Tetragonal CdIn2SiP4 from first principles

CdIn2SiP4 was built from CdIn2SiAs4 (I-42m) by replacing As by P.

How was it computed?
Structure relaxed by HSE06 in our DFT code. Relaxed separately: r2SCAN (our DFT code) and the machine-learned potential PET-OMAD-S.

Computing times, on virtual CPUs of a shared AMD EPYC server
Method | k-points | One run
HSE06 (our DFT code) | 4×4×4 | 89 s on 2 CPUs
r2SCAN (our DFT code) | 6×6×6 | 76 s on 1 CPU
mBEEF (VASP) | 6×6×6 | not given
r2SCAN+rVV10 (our DFT code) | 6×6×6 | 67 s on 1 CPU
DD-RSH-CAM (our DFT code) | 3×3×3 | 77 s on 1 CPU
PET-OMAD-S | n/a | 1.1 s on 1 CPU
One run is the wall time to compute the 8-atom cell from scratch, at fixed geometry with those k-points, plus any analysis of its bands, orbitals and charges, which differs between methods. One run of DD-RSH-CAM (our DFT code) leaves out the run for its permittivity. Semilocal runs correct the energies, forces and stresses of HSE06 (our DFT code) for a coarse k-mesh, and a single run's time leaves them out.

The formation energy's elemental references include orthorhombic P.

Where are the atoms?
The crystal is tetragonal (I-42m). Its primitive cell in JSON:
{"lattice_angstrom": [[-2.8997, 2.8997, 5.5711], [2.8997, -2.8997, 5.5711], [2.8997, 2.8997, -5.5711]], "species": ["Si", "P", "P", "P", "P", "Cd", "In", "In"], "fractional": [[0.5, 0.5, 0.0], [0.1581, 0.61, 0.0], [0.39, 0.39, 0.5482], [0.61, 0.1581, 0.0], [0.8419, 0.8419, 0.4518], [0.0, 0.0, 0.0], [0.25, 0.75, 0.5], [0.75, 0.25, 0.5]]}

What is known of its stability?
At 0 K, HSE06 finds no imaginary vibration at the zone centre.

What does the calculation predict?
Band gap (eV): HSE06 gives 2.07, r2SCAN gives 1.70
Formation energy (eV/atom): HSE06 gives −0.302, r2SCAN gives −0.328, PET-OMAD-S gives −0.203
Volume per atom (Å³): HSE06 gives 23.42, r2SCAN gives 23.45, PET-OMAD-S gives 23.12
Bulk modulus (GPa): PET-OMAD-S gives 72

In HSE06 the gap is direct. OptB88-vdW in the program VASP disagrees on the band gap, giving 1.15 eV.